Relaxed structures: Ta3VO10

In Ta3VO10 at 5 GPa, every O atom was replaced by S or Se. Each began in the structure of Ta3VO10, and the atoms and the lattice relaxed at 5 GPa within its symmetry.

Ta3VS10 (Pm), at 5 GPa, relaxed in PBEsol:
{"group": "Pm", "cell": {"a": 4.742, "b": 4.579, "c": 13.799, "beta": 96.47}, "sites": [["S", "1a", 0.086, 0, 0.6866], ["S", "1a", 0.1421, 0, 0.0289], ["S", "1a", 0.3949, 0, 0.1583], ["S", "1a", 0.6708, 0, 0.8885], ["S", "1a", 0.9868, 0, 0.3265], ["S", "1b", 0.0847, 0.5, 0.831], ["S", "1b", 0.4032, 0.5, 0.3203], ["S", "1b", 0.4998, 0.5, 0.6552], ["S", "1b", 0.8442, 0.5, 0.1351], ["S", "1b", 0.9774, 0.5, 0.4863], ["Ta", "1a", 0.2044, 0, 0.8627], ["Ta", "1b", 0.8629, 0.5, 0.3105], ["Ta", "1b", 0.9567, 0.5, 0.6465], ["V", "1a", 0.8862, 0, 0.1635]]}

Ta3VSe10 (Pm), at 5 GPa, relaxed in PBEsol:
{"group": "Pm", "cell": {"a": 4.965, "b": 4.822, "c": 14.187, "beta": 98.92}, "sites": [["Se", "1a", 0.1005, 0, 0.9705], ["Se", "1a", 0.2846, 0, 0.8203], ["Se", "1a", 0.3188, 0, 0.3187], ["Se", "1a", 0.7373, 0, 0.6519], ["Se", "1a", 0.7643, 0, 0.125], ["Se", "1b", 0.1913, 0.5, 0.6873], ["Se", "1b", 0.2104, 0.5, 0.1742], ["Se", "1b", 0.409, 0.5, 0.5216], ["Se", "1b", 0.7282, 0.5, 0.8639], ["Se", "1b", 0.7561, 0.5, 0.3621], ["Ta", "1a", 0.3049, 0, 0.1358], ["Ta", "1b", 0.219, 0.5, 0.358], ["Ta", "1b", 0.6994, 0.5, 0.6879], ["V", "1a", 0.7762, 0, 0.8227]]}
